Relaxed structures: RbAuSe

Films of RbAuSe with (100) faces were cut to different thicknesses. Each has the bulk's composition, and bare surfaces. The in-plane lattice was held at the bulk's, and all atoms relaxed.

RbAuSe (Cmcm), relaxed in HSE06:
{"group": "Cmcm", "cell": {"a": 6.911, "b": 8.425, "c": 7.117}, "sites": [["Au", "4a", 0, 0, 0], ["Rb", "4c", 0, 0.3659, 0.75], ["Se", "4c", 0, 0.197, 0.25]]}

RbAuSe (Cmcm), relaxed in r2SCAN+D3(BJ)+SOC:
{"group": "Cmcm", "cell": {"a": 6.731, "b": 8.344, "c": 6.715}, "sites": [["Au", "4a", 0, 0, 0], ["Rb", "4c", 0, 0.3687, 0.75], ["Se", "4c", 0, 0.2101, 0.25]]}

The (100) surface of RbAuSe (Cmcm), 6.8 Å film, relaxed in HSE06:
12
Lattice="7.1203 0 0 0 8.421 0 0 0 16.3785" pbc="T T F"
Se 1.78 2.539 6.333
Au 0 4.21 6.348
Au 3.56 4.21 6.348
Se 5.34 5.882 6.333
Rb 5.34 1.187 6.676
Rb 1.78 7.234 6.676
Rb 1.78 3.023 9.703
Rb 5.34 5.398 9.703
Au 0 0 10.03
Au 3.56 0 10.03
Se 5.34 1.671 10.046
Se 1.78 6.75 10.046

The (100) surface of RbAuSe (Cmcm), 6.8 Å film, relaxed in PBEsol:
12
Lattice="6.7827 0 0 0 8.3575 0 0 0 16.3785" pbc="T T F"
Se 1.696 2.443 6.36
Au 0 4.179 6.412
Au 3.391 4.179 6.412
Se 5.087 5.915 6.36
Rb 5.087 1.189 6.702
Rb 1.696 7.168 6.702
Rb 1.696 2.99 9.676
Rb 5.087 5.368 9.676
Au 0 0 9.967
Au 3.391 0 9.967
Se 5.087 1.736 10.019
Se 1.696 6.621 10.019

The (100) surface of RbAuSe (Cmcm), 6.8 Å film, relaxed in r2SCAN:
12
Lattice="6.89 0 0 0 8.3891 0 0 0 16.3785" pbc="T T F"
Se 1.723 2.464 6.362
Au 0 4.195 6.409
Au 3.445 4.195 6.409
Se 5.168 5.925 6.362
Rb 5.168 1.183 6.659
Rb 1.723 7.206 6.659
Rb 1.723 3.012 9.719
Rb 5.168 5.377 9.719
Au 0 0 9.969
Au 3.445 0 9.969
Se 5.168 1.731 10.017
Se 1.723 6.658 10.017

The (100) surface of RbAuSe (Cmcm), 10.1 Å film, relaxed in HSE06:
18
Lattice="7.1203 0 0 0 8.421 0 0 0 19.757" pbc="T T F"
Se 1.78 2.538 6.406
Au 0 4.21 6.396
Au 3.56 4.21 6.396
Se 5.34 5.883 6.406
Rb 5.34 1.204 6.511
Rb 1.78 7.217 6.511
Au 0 0 9.878
Au 3.56 0 9.878
Se 5.34 1.656 9.878
Rb 1.78 3.101 9.878
Rb 5.34 5.32 9.878
Se 1.78 6.765 9.878
Rb 5.34 1.204 13.246
Rb 1.78 7.217 13.246
Se 1.78 2.538 13.351
Au 0 4.21 13.361
Au 3.56 4.21 13.361
Se 5.34 5.883 13.351

The (100) surface of RbAuSe (Cmcm), 10.1 Å film, relaxed in PBEsol:
18
Lattice="6.7827 0 0 0 8.3575 0 0 0 19.757" pbc="T T F"
Se 1.696 2.441 6.486
Au 0 4.179 6.504
Au 3.391 4.179 6.504
Se 5.087 5.917 6.486
Rb 5.087 1.204 6.575
Rb 1.696 7.154 6.575
Au 0 0 9.878
Au 3.391 0 9.878
Se 5.087 1.728 9.878
Rb 1.696 3.063 9.878
Rb 5.087 5.294 9.878
Se 1.696 6.63 9.878
Rb 5.087 1.204 13.182
Rb 1.696 7.154 13.182
Se 1.696 2.441 13.271
Au 0 4.179 13.253
Au 3.391 4.179 13.253
Se 5.087 5.917 13.271

The (100) surface of RbAuSe (Cmcm), 10.1 Å film, relaxed in r2SCAN:
18
Lattice="6.89 0 0 0 8.3891 0 0 0 19.757" pbc="T T F"
Se 1.723 2.462 6.445
Se 5.168 5.927 6.445
Rb 5.168 1.198 6.53
Au 0 4.195 6.469
Au 3.445 4.195 6.469
Rb 1.723 7.191 6.53
Au 0 0 9.878
Au 3.445 0 9.878
Se 5.168 1.721 9.878
Rb 1.723 3.082 9.878
Rb 5.168 5.307 9.878
Se 1.723 6.668 9.878
Rb 5.168 1.198 13.227
Rb 1.723 7.191 13.227
Se 1.723 2.462 13.312
Au 0 4.195 13.288
Au 3.445 4.195 13.288
Se 5.168 5.927 13.312

The (100) surface of RbAuSe (Cmcm), 13.5 Å film, relaxed in HSE06:
24
Lattice="7.1203 0 0 0 8.421 0 0 0 23.1355" pbc="T T F"
Se 1.78 2.538 6.31
Au 0 4.21 6.311
Au 3.56 4.21 6.311
Se 5.34 5.883 6.31
Rb 5.34 1.2 6.535
Rb 1.78 7.221 6.535
Rb 1.78 3.091 9.748
Rb 5.34 5.33 9.748
Au 0 0 9.9
Au 3.56 0 9.9
Se 5.34 1.658 9.92
Se 1.78 6.763 9.92
Se 1.78 2.553 13.216
Au 0 4.21 13.236
Au 3.56 4.21 13.236
Se 5.34 5.868 13.216
Rb 5.34 1.119 13.388
Rb 1.78 7.302 13.388
Rb 1.78 3.011 16.6
Rb 5.34 5.41 16.6
Au 0 0 16.825
Au 3.56 0 16.825
Se 5.34 1.672 16.825
Se 1.78 6.749 16.825

The (100) surface of RbAuSe (Cmcm), 13.5 Å film, relaxed in PBEsol:
24
Lattice="6.7827 0 0 0 8.3575 0 0 0 23.1355" pbc="T T F"
Se 1.696 2.441 6.41
Au 0 4.179 6.445
Au 3.391 4.179 6.445
Se 5.087 5.916 6.41
Rb 5.087 1.199 6.65
Rb 1.696 7.158 6.65
Rb 1.696 3.058 9.779
Rb 5.087 5.3 9.779
Au 0 0 9.948
Au 3.391 0 9.948
Se 5.087 1.729 9.975
Se 1.696 6.629 9.975
Se 1.696 2.45 13.161
Au 0 4.179 13.187
Au 3.391 4.179 13.187
Se 5.087 5.907 13.161
Rb 5.087 1.121 13.356
Rb 1.696 7.237 13.356
Rb 1.696 2.98 16.485
Rb 5.087 5.378 16.485
Au 0 0 16.691
Au 3.391 0 16.691
Se 5.087 1.738 16.725
Se 1.696 6.62 16.725

The (100) surface of RbAuSe (Cmcm), 13.5 Å film, relaxed in r2SCAN:
24
Lattice="6.89 0 0 0 8.3891 0 0 0 23.1355" pbc="T T F"
Se 1.723 2.462 6.368
Au 0 4.195 6.401
Au 3.445 4.195 6.401
Se 5.168 5.927 6.368
Rb 5.168 1.193 6.567
Rb 1.723 7.197 6.567
Rb 1.723 3.077 9.776
Rb 5.168 5.312 9.776
Au 0 0 9.912
Au 3.445 0 9.912
Se 5.168 1.722 9.931
Se 1.723 6.668 9.931
Se 1.723 2.473 13.204
Au 0 4.195 13.224
Au 3.445 4.195 13.224
Se 5.168 5.916 13.204
Rb 5.168 1.117 13.36
Rb 1.723 7.272 13.36
Rb 1.723 3.002 16.568
Rb 5.168 5.387 16.568
Au 0 0 16.734
Au 3.445 0 16.734
Se 5.168 1.732 16.768
Se 1.723 6.657 16.768

The (100) surface of RbAuSe (Cmcm), 13.5 Å film, relaxed in r2SCAN+D3(BJ)+SOC:
24
Lattice="6.7124 0 0 0 8.3439 0 0 0 23.1355" pbc="T T F"
Se 1.678 2.41 6.427
Se 5.034 5.934 6.427
Au 0 4.172 6.468
Au 3.356 4.172 6.468
Rb 5.034 1.162 6.616
Rb 1.678 7.182 6.616
Rb 1.678 3.078 9.804
Rb 5.034 5.266 9.804
Au 0 0 9.94
Au 3.356 0 9.94
Se 5.034 1.752 9.956
Se 1.678 6.592 9.956
Se 1.678 2.42 13.18
Au 0 4.172 13.195
Au 3.356 4.172 13.195
Se 5.034 5.924 13.18
Rb 5.034 1.094 13.331
Rb 1.678 7.25 13.331
Rb 1.678 3.01 16.519
Rb 5.034 5.334 16.519
Au 0 0 16.668
Au 3.356 0 16.668
Se 5.034 1.762 16.709
Se 1.678 6.582 16.709
